Relaxed structures: InAl2Sb3

In InAl2Sb3, one Al atom in 8 (site 4 of 4) was replaced by Zn or Ge. All runs used one cell of 24 atoms, in which the atoms and the lattice relaxed.

Zn substituting for Al (site 4 of 4) in InAl2Sb3 (P1), 1 in 8, relaxed in r2SCAN:
24
Lattice="2.5548 -4.3847 -7.2687 -2.5702 -4.4454 7.3003 -9.0178 2.2178 -7.311" pbc="T T T"
In -7.665 -4.383 -10.893
Al -4.777 -2.205 -8.466
Sb -2.262 -2.185 -7.52
Al -8.97 -2.197 -7.26
Al -8.983 -6.595 -7.242
Sb -6.463 -2.176 -6.361
Al -1.756 -4.394 -6.084
Sb 0.793 -4.41 -5.264
Al -6.036 -4.405 -4.909
Zn -6.022 0.018 -4.906
Sb -3.493 -4.412 -4.062
Sb -3.518 -0.007 -4.112
In -10.25 -4.415 -3.635
Sb -7.593 -4.423 -2.69
Sb -7.56 -0.011 -2.742
In -3.046 -6.643 -2.404
In -3.022 -2.172 -2.409
Sb -0.422 -6.621 -1.399
Sb -0.391 -2.207 -1.404
Al -7.346 -2.182 -1.179
Sb -4.825 -2.224 -0.24
Sb -9.028 -2.26 0.923
Al -4.309 -4.418 1.222
Sb -1.758 -4.423 2.019

Zn substituting for Al (site 4 of 4) in InAl2Sb3 (P1), 1 in 8, relaxed in PBE:
24
Lattice="2.5746 -4.4227 -7.3441 -2.5921 -4.4786 7.3721 -9.0993 2.2305 -7.3869" pbc="T T T"
In -7.734 -4.426 -11.006
Al -4.823 -2.23 -8.55
Sb -2.289 -2.205 -7.596
Al -9.068 -6.654 -7.32
Al -9.05 -2.224 -7.336
Sb -6.524 -2.199 -6.429
Al -1.777 -4.433 -6.151
Sb 0.793 -4.447 -5.325
Al -6.093 -4.445 -4.964
Zn -6.078 0.012 -4.96
Sb -3.55 -0.007 -4.164
Sb -3.53 -4.448 -4.114
In -10.34 -4.457 -3.675
Sb -7.622 -0.011 -2.768
Sb -7.654 -4.46 -2.719
In -3.074 -6.7 -2.429
In -3.048 -2.191 -2.432
Sb -0.426 -6.674 -1.412
Sb -0.392 -2.226 -1.413
Al -7.414 -2.202 -1.191
Sb -4.875 -2.244 -0.243
Sb -9.112 -2.276 0.927
Al -4.344 -4.455 1.23
Sb -1.773 -4.457 2.032

Ge substituting for Al (site 4 of 4) in InAl2Sb3 (P1), 1 in 8, relaxed in r2SCAN:
24
Lattice="2.5715 -4.4596 -7.3072 -2.5733 -4.473 7.3148 -8.9865 2.2374 -7.3071" pbc="T T T"
Sb -5.025 -4.47 -9.953
Al -4.714 -2.224 -8.491
Sb -2.224 -2.231 -7.527
Al -8.971 -6.686 -7.284
Al -8.98 -2.226 -7.282
Sb -6.427 -6.643 -6.424
Sb -6.445 -2.277 -6.415
Al -1.726 -4.463 -6.114
Sb 0.822 -4.461 -5.287
Al -5.977 -4.462 -4.894
Ge -6.022 0.01 -4.909
Sb -3.44 -4.463 -4.075
Sb -3.444 0.002 -4.061
In -10.239 0.002 -3.653
In -10.232 -4.463 -3.649
Sb -7.564 -4.474 -2.702
In -3.031 -6.687 -2.413
In -3.02 -2.238 -2.419
Sb -0.387 -6.692 -1.411
Sb -0.375 -2.227 -1.411
Al -7.276 -2.248 -1.188
Sb -4.787 -2.238 -0.218
Al -4.314 -4.471 1.199
Sb -1.764 -4.469 2.029

Ge substituting for Al (site 4 of 4) in InAl2Sb3 (P1), 1 in 8, relaxed in PBE:
24
Lattice="2.5961 -4.511 -7.381 -2.5958 -4.514 7.3829 -9.0853 2.2582 -7.3822" pbc="T T T"
Sb -5.078 -4.511 -10.068
Al -4.759 -2.244 -8.585
Sb -2.252 -2.256 -7.602
Al -9.072 -6.762 -7.356
Al -9.082 -2.252 -7.36
Sb -6.503 -6.723 -6.479
Sb -6.52 -2.32 -6.494
Al -1.751 -4.51 -6.181
Sb 0.82 -4.506 -5.345
Ge -6.072 -0.011 -4.966
Al -6.039 -4.517 -4.938
Sb -3.478 -4.511 -4.123
Sb -3.473 0 -4.103
In -10.344 -4.508 -3.694
In -10.352 0.005 -3.703
Sb -7.647 -4.51 -2.731
In -3.055 -6.754 -2.439
In -3.053 -2.266 -2.441
Sb -0.381 -6.764 -1.422
Sb -0.378 -2.25 -1.421
Al -7.352 -2.265 -1.201
Sb -4.843 -2.255 -0.221
Al -4.359 -4.512 1.198
Sb -1.785 -4.512 2.039
